Crystal record: ScIrSn (F-43m)

This crystal was built from ScNiSn (F-43m) by replacing Ni by Ir.

How was it computed?
Structure relaxed by r2SCAN in the program VASP. Relaxed separately: PBEsol (VASP).

Computing times, on virtual CPUs of a shared Intel Xeon server
Method | k-points | One run
r2SCAN (VASP) | 11×11×11 | 2.2 min on 1 CPU
PBEsol (VASP) | 11×11×11 | 29 s on 1 CPU
mBEEF (VASP) | 11×11×11 | 2.4 min on 1 CPU
MS2 (VASP) | 11×11×11 | 2.7 min on 1 CPU
HSE06 (VASP) | 10×10×10 | 5.3 min on 16 CPUs
One run is the wall time to compute the 3-atom cell from scratch, at fixed geometry with those k-points, plus any analysis of its bands, orbitals and charges, which differs between methods. HSE06 (VASP) takes its exact exchange from every second k-point along each axis.

The thermal expansion is from quasi-harmonic theory to first order, for the perfect crystal. Against 74 measured crystals, r2SCAN's mean coefficient was typically 10% off, and one time in ten 30% or more. PBEsol's was no worse, at 9% and 21%. The phonons were computed in supercells, with k-meshes of their own and a smearing of 0.3 eV. The learned potential's expansion is only a rough guide: typically 10% off PBEsol's, and at times a third or more. A metal's electrons add a small part, which the learned potential leaves out. The heat capacity is that of harmonic phonons and any free electrons at the static lattice, with the work of expansion. Against 65 measured crystals, the heat capacity in r2SCAN or PBEsol was typically 1.5% off, and one time in ten 5% or more.

Where are the atoms?
The crystal is cubic (F-43m). Its primitive cell in POSCAR format:
ScIrSn
1.0
0 3.173 3.173
3.173 0 3.173
3.173 3.173 0
Sc Ir Sn
1 1 1
Direct
0 0 0
0.75 0.75 0.75
0.5 0.5 0.5

What does the calculation predict?
Property | Method and value
Formation energy (eV/atom) | r2SCAN gives −0.800, PBEsol gives −0.706
Volume per atom (Å³) | r2SCAN gives 21.30, PBEsol gives 20.87
Mean linear thermal expansion coefficient at 300 K (10⁻⁶/K) | r2SCAN gives 8.79, PBEsol gives 8.64
Heat capacity at constant pressure at 300 K (J/(K·mol of atoms)) | r2SCAN gives 25.0, PBEsol gives 25.0

It has no band gap in r2SCAN. It has none in HSE06 either.

What is known of its stability?
At 0 K, r2SCAN finds no imaginary vibration at the zone centre.